Computed properties of K2PdMg2Cl8 (C2/m)

This crystal was derived from Tl2PdHg2Cl8 (C2/m) by replacing Tl by K, then replacing Hg by Mg.

Method
We optimised the atoms and lattice with plane-wave PBEsol, keeping the symmetry. We then ran the hybrid HSE06 on the result. For comparison we relaxed it with the machine-learned potential PET-OMat-S.

Computing times, on virtual CPUs of a shared AMD EPYC server
Method | k-points | One run
PBEsol | 5×5×3 | 55 s on 1 CPU
r2SCAN | 5×5×3 | 51 s on 1 CPU
r2SCANh | 3×3×2 | 51 s on 2 CPUs
HSE06 | 3×3×2 | 75 s on 1 CPU
PET-OMat-S | n/a | 1.2 s on 1 CPU
One run is the wall time to compute the 13-atom cell from scratch, at fixed geometry with those k-points, plus any analysis of its bands, orbitals and charges, which differs between methods. Semilocal runs correct the energies, forces and stresses of HSE06 for a coarse k-mesh, and a single run's time leaves them out.

A machine-learned potential finds that this structure, once disturbed, distorts and gains at least 66 meV per atom. The HSE06 k-mesh is coarse, which can put its gap about 0.1 eV off.

Properties
Band gap (eV): PBEsol gives 1.89, HSE06 gives 3.52
Formation energy (eV/atom): PBEsol gives −1.597, PET-OMat-S gives −1.704
Volume per atom (Å³): PBEsol gives 24.25, PET-OMat-S gives 26.89
Harmonic-mean hole mass (m_e): HSE06 gives 2.88
Highest TO phonon at Γ (cm⁻¹): PBEsol gives 369, PET-OMat-S gives 362

In PBEsol the gap is nearly direct; the valence edge is mainly Pd d and Cl p; the conduction edge is mainly Cl p and Pd d.

Stability
At 0 K, PBEsol finds it unstable, with imaginary vibration at the zone centre (down to 94i cm⁻¹).

Structure
data_K2PdMg2Cl8
_symmetry_space_group_name_H-M 'C2/m'
_symmetry_Int_Tables_number 12
_cell_length_a 11.423
_cell_length_b 6.548
_cell_length_c 8.778
_cell_angle_alpha 90
_cell_angle_beta 106.16
_cell_angle_gamma 90
loop_
_atom_site_label
_atom_site_fract_x
_atom_site_fract_y
_atom_site_fract_z
Cl1 0.0957 0 0.6758
Cl2 0.3398 0 0.4991
Cl3 0.1201 0.2379 0.1611
Pd1 0 0 0
Mg1 0.1257 0 0.4057
K1 0.3894 0 0.1817

Mg has 5 Cl at 2.35 to 2.64 Å; Pd has 4 Cl at 2.29 Å.